Orthorhombic WMo2Pt from first principles

The starting structure is that of Mo3Pt (Pm-3m), with 1/3 of the Mo replaced by W in one ordered arrangement.

Method
VASP relaxed the cell in r2SCAN, with PBE PAW potentials (Mo_sv, W_sv, Pt), a 450 eV cutoff, Gaussian smearing of 0.1 eV. That geometry also served for the hybrid HSE06 (VASP) and the hybrid HSE03 (VASP). A copy was also relaxed with the machine-learned potential PET-MAD-S 1.6.

Computing times, on virtual CPUs of a shared AMD EPYC server
Method | k-points | One run
r2SCAN (VASP) | 9×6×6 | not given
r2SCAN (GPAW) | 9×6×6 | 4.8 min on 8 CPUs
TPSS (VASP) | 9×6×6 | not given
HSE06 (VASP) | 8×6×6 | not given
HSE03 (VASP) | 8×6×6 | not given
PET-MAD-S 1.6 | n/a | under 1 s on 1 CPU
One run is the wall time to compute the 8-atom cell from scratch, at fixed geometry with those k-points, plus any analysis of its bands, orbitals and charges, which differs between methods. HSE06 (VASP) takes its exact exchange from every second k-point along each axis. HSE03 (VASP) takes its exact exchange from every second k-point along each axis.

HSE06 tends to make a metal's bands too wide and its moments too large, so a GGA is often nearer to measurement. HSE03 tends to make a metal's bands too wide and its moments too large, so a GGA is often nearer to measurement. HSE03 is the screened hybrid HSE with about the range that was first printed for it, which is shorter than HSE06's. The density of states is a broadened average over interpolated bands, and can be 20% or more from the value at the Fermi level itself.

Structure
The crystal is orthorhombic (Amm2). Its primitive cell in extended XYZ format, in Å:
8
Lattice="3.9503 0 0 0 3.9519 3.9706 0 -3.9519 3.9706" pbc="T T T"
Mo 1.975 -1.973 3.97
Mo 0 0 3.949
Mo 1.975 1.973 3.97
Mo 1.975 0 1.984
W 1.975 0 5.959
W 0 0 0.022
Pt 0 -1.961 5.955
Pt 0 1.961 5.955

Stability
At 0 K, PET-MAD-S 1.6 finds no imaginary vibration in a supercell of 64 atoms.

Properties
Formation energy (eV/atom): r2SCAN gives −0.049, PET-MAD-S 1.6 gives −0.018
Volume per atom (Å³): r2SCAN gives 15.50, PET-MAD-S 1.6 gives 15.56
Bulk modulus (GPa): PET-MAD-S 1.6 gives 247
Density of states at E_F (states/eV per atom): r2SCAN gives 0.77, HSE06 gives 0.59, HSE03 gives 0.67

It has no band gap in r2SCAN, and the states at the Fermi level are mainly Mo d and W d. It has none in HSE06 or HSE03 either.